Relaxed structures: W6PtAl

Biaxial strain was applied to W6PtAl in the (001) plane. Positive strain is tensile. The atoms and the rest of the lattice relaxed, so that the only stress is the imposed one.

W6PtAl (Pm-3), +0.5% biaxial strain in the (001) plane, relaxed in PBE (VASP):
{"group": "Pmmm", "cell": {"a": 5.009, "b": 5.046, "c": 5.046}, "sites": [["Al", "1h", 0.5, 0.5, 0.5], ["Pt", "1a", 0, 0, 0], ["W", "2k", 0.2534, 0.5, 0], ["W", "2n", 0, 0.2532, 0.5], ["W", "2s", 0.5, 0, 0.2535]]}

W6PtAl (Pm-3), +1% biaxial strain in the (001) plane, relaxed in PBE (VASP):
{"group": "Pmmm", "cell": {"a": 4.997, "b": 5.071, "c": 5.071}, "sites": [["Al", "1h", 0.5, 0.5, 0.5], ["Pt", "1a", 0, 0, 0], ["W", "2k", 0.2534, 0.5, 0], ["W", "2n", 0, 0.2531, 0.5], ["W", "2s", 0.5, 0, 0.2536]]}

W6PtAl (Pm-3), +1.5% biaxial strain in the (001) plane, relaxed in PBE (VASP):
{"group": "Pmmm", "cell": {"a": 4.985, "b": 5.096, "c": 5.096}, "sites": [["Al", "1h", 0.5, 0.5, 0.5], ["Pt", "1a", 0, 0, 0], ["W", "2k", 0.2534, 0.5, 0], ["W", "2n", 0, 0.253, 0.5], ["W", "2s", 0.5, 0, 0.2538]]}

W6PtAl (Pm-3), +1.5% biaxial strain in the (001) plane, other dimensions held, relaxed in PBE (VASP):
{"group": "Pmmm", "cell": {"a": 5.021, "b": 5.096, "c": 5.096}, "sites": [["Al", "1h", 0.5, 0.5, 0.5], ["Pt", "1a", 0, 0, 0], ["W", "2k", 0.2534, 0.5, 0], ["W", "2n", 0, 0.2531, 0.5], ["W", "2s", 0.5, 0, 0.2537]]}
